ScRhCuAu (Pmmm)

This crystal was modelled from ScRhPtAu (Pmmm) by replacing Pt by Cu.

The geometry is from r2SCAN (our DFT code, 500 eV cutoff) under symmetry constraints. Values from PBEsol (our DFT code) follow a separate relaxation.

Computing times, on virtual CPUs of a shared AMD EPYC server
Method | k-points | One run
r2SCAN (our DFT code) | 10×10×10 | 63 s on 1 CPU
PBEsol (our DFT code) | 10×10×10 | 38 s on 1 CPU
r2SCAN-L (VASP) | 10×10×10 | not given
r2SCAN+SOC (our DFT code) | 10×10×10 | 78 s on 2 CPUs
HSE06 (our DFT code) | 8×8×8 | 95 s on 4 CPUs
HSEsol (our DFT code) | 8×8×8 | 75 s on 4 CPUs
PBEsol+DMFT (w2dynamics) | 12×10×10 | not given
One run is the wall time to compute the 4-atom cell from scratch, at fixed geometry with those k-points, plus any analysis of its bands, orbitals and charges, which differs between methods. DMFT's k-points and times are for primitive cells, which can have fewer atoms, and one run covers its bands and all the iterations of its loop.

The plasma energy is the unscreened one, from the bands' slopes on the Fermi surface, which was sampled on a fine grid of its own, and not on the k-mesh. It is not the plasmon's energy, which is shifted by transitions between bands. Among metals that have been measured, Drude fits to optical data mostly come within 10% of such values for simple and noble metals. They are up to about 40% lower for transition metals and their compounds, and lower still for strongly correlated ones. The mean over directions is a root mean square. Spin-orbit coupling can matter with Au: in tests on metals with 5d elements, it lowered the plasma energy by 5% typically and 17% at most. The resistivity is only the part that phonons cause in a perfect, ordered crystal, by the Boltzmann equation with harmonic phonons and no thermal expansion. In tests, half of 74 compounds measured 1.1 to 2 times r2SCAN's value, or 1.2 to 2.1 times PBEsol's, in part from their defects. A quarter measured more, carbides often several times as much, and a few about a third less than was computed. Spin-orbit coupling is left out, and can matter with Au: in tests with Ta, W, Re, Ir and Pt, leaving it out put the resistivity 4 to 36% low. The mean over directions is the inverse of the mean conductivity, and is near a polycrystal's value.

Orthorhombic, Pmmm (No. 47), with a = 3.739 Å, b = 3.863 Å, c = 4.215 Å
Sc 1a (0, 0, 0)
Rh 1f (1/2, 1/2, 0)
Cu 1g (0, 1/2, 1/2)
Au 1d (1/2, 0, 1/2)

Property | Method and value
Formation energy (eV/atom) | r2SCAN gives −0.655, PBEsol gives −0.626
Volume per atom (Å³) | r2SCAN gives 15.22, PBEsol gives 14.91
Resistivity from phonons at 300 K (mean over directions), in μΩ cm | r2SCAN gives 8.1, PBEsol gives 8.0
Drude plasma energy (mean over directions), in eV | r2SCAN gives 3.24, PBEsol gives 3.13

It has no band gap in r2SCAN. It has none in HSE06 or HSEsol either. Dynamical mean-field theory (PBEsol+DMFT in w2dynamics; U = 4.5 eV and J = 0.67 eV on Rh d) describes the paramagnet at 600 K. Such results depend on U and J. The paramagnet is a Fermi liquid. It has a mass enhancement of 1.0 and no large unscreened d moment.

At 0 K, r2SCAN finds no imaginary vibration in a supercell of 108 atoms.